Relaxed structures: ZrN

Films of ZrN with (110) faces were cut to different thicknesses. Each has the bulk's composition, and bare surfaces. The in-plane lattice was held at the bulk's, and all atoms relaxed.

The (110) surface of ZrN (Fm-3m), 13.0 Å film, relaxed in PBE (VASP):
16
Lattice="3.25 0 0 0 4.5962 0 0 0 24.3751" pbc="T T F"
N 1.625 0 6.586
Zr 1.625 2.298 6.658
Zr 0 0 8.033
N 0 2.298 8.083
Zr 1.625 2.298 9.748
N 1.625 0 9.773
Zr 0 0 11.389
N 0 2.298 11.377
N 1.625 0 12.998
Zr 1.625 2.298 12.987
Zr 0 0 14.627
N 0 2.298 14.602
N 1.625 0 16.292
Zr 1.625 2.298 16.342
Zr 0 0 17.717
N 0 2.298 17.789

The (110) surface of ZrN (Fm-3m), 16.3 Å film, relaxed in PBE (VASP):
20
Lattice="3.25 0 0 0 4.5962 0 0 0 27.6251" pbc="T T F"
N 1.625 0 6.587
Zr 1.625 2.298 6.637
Zr 0 0 8.04
N 0 2.298 8.088
Zr 1.625 2.298 9.728
N 1.625 0 9.759
Zr 0 0 11.388
N 0 2.298 11.369
N 1.625 0 12.993
Zr 1.625 2.298 13.018
Zr 0 0 14.607
N 0 2.298 14.632
Zr 1.625 2.298 16.237
N 1.625 0 16.256
Zr 0 0 17.897
N 0 2.298 17.866
N 1.625 0 19.537
Zr 1.625 2.298 19.585
Zr 0 0 20.988
N 0 2.298 21.038
